Relaxed structures: Na2Ca2C3O9

In Na2Ca2C3O9, one C atom in 6 (site 1 of 2) was replaced by B or Ge. All runs used one cell of 32 atoms, in which the atoms and the lattice relaxed.

Na2Ca2C3O9 (Amm2), relaxed in HSE06:
{"group": "Amm2", "cell": {"a": 4.954, "b": 11.037, "c": 7.147}, "sites": [["C", "2a", 0, 0, 0.3866], ["C", "4e", 0.5, 0.2042, 0.9436], ["Ca", "4d", 0, 0.2163, 0.6161], ["Na", "2a", 0, 0, 0.0019], ["Na", "2b", 0.5, 0, 0.6895], ["O", "2a", 0, 0, 0.5689], ["O", "4d", 0, 0.101, 0.3011], ["O", "4e", 0.5, 0.1987, 0.5389], ["O", "8f", 0.2748, 0.1548, 0.8982]]}

Na2Ca2C3O9 (Amm2), relaxed in PBEsol:
{"group": "Amm2", "cell": {"a": 4.939, "b": 11.01, "c": 7.061}, "sites": [["C", "2a", 0, 0, 0.3886], ["C", "4e", 0.5, 0.2062, 0.943], ["Ca", "4d", 0, 0.216, 0.6151], ["Na", "2a", 0, 0, 0], ["Na", "2b", 0.5, 0, 0.6888], ["O", "2a", 0, 0, 0.5745], ["O", "4d", 0, 0.1022, 0.3015], ["O", "4e", 0.5, 0.1946, 0.5379], ["O", "8f", 0.2724, 0.1557, 0.898]]}

Na2Ca2C3O9 (Amm2), relaxed in r2SCAN:
{"group": "Amm2", "cell": {"a": 4.945, "b": 11.004, "c": 7.073}, "sites": [["C", "2a", 0, 0, 0.3882], ["C", "4e", 0.5, 0.2051, 0.943], ["Ca", "4d", 0, 0.2162, 0.616], ["Na", "2a", 0, 0, 0.0006], ["Na", "2b", 0.5, 0, 0.6891], ["O", "2a", 0, 0, 0.5733], ["O", "4d", 0, 0.1018, 0.3014], ["O", "4e", 0.5, 0.1957, 0.537], ["O", "8f", 0.2735, 0.1547, 0.8983]]}

Na2Ca2C3O9 (Amm2), relaxed in r2SCAN+rVV10:
{"group": "Amm2", "cell": {"a": 4.929, "b": 10.967, "c": 7.014}, "sites": [["C", "2a", 0, 0, 0.6109], ["C", "4e", 0.5, 0.2056, 0.0573], ["Ca", "4d", 0, 0.2161, 0.3837], ["Na", "2a", 0, 0, 0.0002], ["Na", "2b", 0.5, 0, 0.3112], ["O", "2a", 0, 0, 0.4244], ["O", "4d", 0, 0.1022, 0.6986], ["O", "4e", 0.5, 0.1941, 0.4646], ["O", "8f", 0.273, 0.1546, 0.1015]]}

B substituting for C (site 1 of 2) in Na2Ca2C3O9 (Amm2), 1 in 6, spin-polarized, relaxed in HSE06:
{"group": "Imm2", "cell": {"a": 9.873, "b": 11.018, "c": 7.278}, "sites": [["B", "2a", 0, 0, 0.6057], ["C", "2b", 0, 0.5, 0.1142], ["C", "8e", 0.2488, 0.2943, 0.5554], ["Ca", "4d", 0, 0.2166, 0.373], ["Ca", "4d", 0, 0.2847, 0.8846], ["Na", "2a", 0, 0, 0.0143], ["Na", "2b", 0, 0.5, 0.4963], ["Na", "4c", 0.2465, 0, 0.3112], ["O", "2a", 0, 0, 0.421], ["O", "2b", 0, 0.5, 0.9353], ["O", "4d", 0, 0.0996, 0.7164], ["O", "4d", 0, 0.399, 0.1986], ["O", "8e", 0.1358, 0.343, 0.6015], ["O", "8e", 0.1382, 0.1572, 0.1024], ["O", "8e", 0.249, 0.1986, 0.4576]]}

B substituting for C (site 1 of 2) in Na2Ca2C3O9 (Amm2), 1 in 6, spin-polarized, relaxed in PBEsol:
{"group": "Imm2", "cell": {"a": 9.887, "b": 11.015, "c": 7.115}, "sites": [["B", "2a", 0, 0, 0.613], ["C", "2b", 0, 0.5, 0.1114], ["C", "8e", 0.25, 0.2951, 0.5561], ["Ca", "4d", 0, 0.2142, 0.3815], ["Ca", "4d", 0, 0.2838, 0.8812], ["Na", "2a", 0, 0, 0.0025], ["Na", "2b", 0, 0.5, 0.4971], ["Na", "4c", 0.2452, 0, 0.3179], ["O", "2a", 0, 0, 0.4186], ["O", "2b", 0, 0.5, 0.9269], ["O", "4d", 0, 0.1077, 0.7081], ["O", "4d", 0, 0.3978, 0.1981], ["O", "8e", 0.1365, 0.3454, 0.6011], ["O", "8e", 0.1367, 0.1558, 0.1046], ["O", "8e", 0.2497, 0.3022, 0.9581]]}

B substituting for C (site 1 of 2) in Na2Ca2C3O9 (Amm2), 1 in 6, spin-polarized, relaxed in r2SCAN:
{"group": "Imm2", "cell": {"a": 9.863, "b": 11.007, "c": 7.171}, "sites": [["B", "2a", 0, 0, 0.6072], ["C", "2b", 0, 0.5, 0.1121], ["C", "8e", 0.2492, 0.2938, 0.5559], ["Ca", "4d", 0, 0.2164, 0.3757], ["Ca", "4d", 0, 0.2848, 0.8844], ["Na", "2a", 0, 0, 0.0137], ["Na", "2b", 0, 0.5, 0.4977], ["Na", "4c", 0.2469, 0, 0.312], ["O", "2a", 0, 0, 0.4184], ["O", "2b", 0, 0.5, 0.9297], ["O", "4d", 0, 0.1026, 0.7135], ["O", "4d", 0, 0.3983, 0.1982], ["O", "8e", 0.1355, 0.3435, 0.6009], ["O", "8e", 0.1375, 0.1565, 0.1025], ["O", "8e", 0.2495, 0.1961, 0.4597]]}

B substituting for C (site 1 of 2) in Na2Ca2C3O9 (Amm2), 1 in 6, spin-polarized, relaxed in r2SCAN+rVV10:
{"group": "Imm2", "cell": {"a": 9.833, "b": 10.971, "c": 7.109}, "sites": [["B", "2a", 0, 0, 0.6061], ["C", "2b", 0, 0.5, 0.1116], ["C", "8e", 0.2491, 0.2932, 0.5562], ["Ca", "4d", 0, 0.2163, 0.3762], ["Ca", "4d", 0, 0.285, 0.8844], ["Na", "2a", 0, 0, 0.0145], ["Na", "2b", 0, 0.5, 0.4986], ["Na", "4c", 0.2471, 0, 0.3117], ["O", "2a", 0, 0, 0.4157], ["O", "2b", 0, 0.5, 0.9276], ["O", "4d", 0, 0.1031, 0.7129], ["O", "4d", 0, 0.398, 0.1984], ["O", "8e", 0.1353, 0.3436, 0.6009], ["O", "8e", 0.1372, 0.1564, 0.102], ["O", "8e", 0.2493, 0.1944, 0.4612]]}

Ge substituting for C (site 1 of 2) in Na2Ca2C3O9 (Amm2), 1 in 6, relaxed in HSE06:
{"group": "Imm2", "cell": {"a": 9.884, "b": 11.358, "c": 7.324}, "sites": [["C", "2b", 0, 0.5, 0.1143], ["C", "8e", 0.2489, 0.295, 0.5556], ["Ca", "4d", 0, 0.2254, 0.3774], ["Ca", "4d", 0, 0.2903, 0.8951], ["Ge", "2a", 0, 0, 0.6175], ["Na", "2a", 0, 0, 0.0337], ["Na", "2b", 0, 0.5, 0.4933], ["Na", "4c", 0.2495, 0, 0.2908], ["O", "2a", 0, 0, 0.3858], ["O", "2b", 0, 0.5, 0.9363], ["O", "4d", 0, 0.1289, 0.7239], ["O", "4d", 0, 0.4019, 0.1981], ["O", "8e", 0.1363, 0.163, 0.1052], ["O", "8e", 0.1391, 0.3497, 0.5944], ["O", "8e", 0.2446, 0.2, 0.4625]]}

Ge substituting for C (site 1 of 2) in Na2Ca2C3O9 (Amm2), 1 in 6, relaxed in PBEsol:
{"group": "Imm2", "cell": {"a": 9.851, "b": 11.324, "c": 7.225}, "sites": [["C", "2b", 0, 0.5, 0.1133], ["C", "8e", 0.2488, 0.2925, 0.5561], ["Ca", "4d", 0, 0.2247, 0.3787], ["Ca", "4d", 0, 0.2912, 0.8956], ["Ge", "2a", 0, 0, 0.6147], ["Na", "2a", 0, 0, 0.0329], ["Na", "2b", 0, 0.5, 0.4959], ["Na", "4c", 0.25, 0.5, 0.794], ["O", "2a", 0, 0, 0.3782], ["O", "2b", 0, 0.5, 0.9313], ["O", "4d", 0, 0.1305, 0.7227], ["O", "4d", 0, 0.4008, 0.1987], ["O", "8e", 0.135, 0.1646, 0.1045], ["O", "8e", 0.1379, 0.3482, 0.595], ["O", "8e", 0.2441, 0.1954, 0.4636]]}

Ge substituting for C (site 1 of 2) in Na2Ca2C3O9 (Amm2), 1 in 6, relaxed in r2SCAN:
{"group": "Imm2", "cell": {"a": 9.865, "b": 11.333, "c": 7.229}, "sites": [["C", "2b", 0, 0.5, 0.1135], ["C", "8e", 0.2489, 0.2937, 0.5563], ["Ca", "4d", 0, 0.2247, 0.3787], ["Ca", "4d", 0, 0.2912, 0.8945], ["Ge", "2a", 0, 0, 0.6146], ["Na", "2a", 0, 0, 0.0336], ["Na", "2b", 0, 0.5, 0.4956], ["Na", "4c", 0.2495, 0, 0.2928], ["O", "2a", 0, 0, 0.3794], ["O", "2b", 0, 0.5, 0.9322], ["O", "4d", 0, 0.1298, 0.7217], ["O", "4d", 0, 0.4013, 0.1988], ["O", "8e", 0.1357, 0.163, 0.1044], ["O", "8e", 0.1383, 0.349, 0.595], ["O", "8e", 0.2446, 0.1967, 0.4645]]}

Ge substituting for C (site 1 of 2) in Na2Ca2C3O9 (Amm2), 1 in 6, relaxed in r2SCAN+rVV10:
{"group": "Imm2", "cell": {"a": 9.826, "b": 11.296, "c": 7.168}, "sites": [["C", "2b", 0, 0.5, 0.1132], ["C", "8e", 0.2488, 0.293, 0.5567], ["Ca", "4d", 0, 0.2243, 0.3783], ["Ca", "4d", 0, 0.2919, 0.8935], ["Ge", "2a", 0, 0, 0.6136], ["Na", "2a", 0, 0, 0.0321], ["Na", "2b", 0, 0.5, 0.4966], ["Na", "4c", 0.2495, 0, 0.2934], ["O", "2a", 0, 0, 0.3766], ["O", "2b", 0, 0.5, 0.9302], ["O", "4d", 0, 0.13, 0.7218], ["O", "4d", 0, 0.401, 0.1991], ["O", "8e", 0.1354, 0.1631, 0.1039], ["O", "8e", 0.1379, 0.3487, 0.5953], ["O", "8e", 0.2444, 0.195, 0.4659]]}
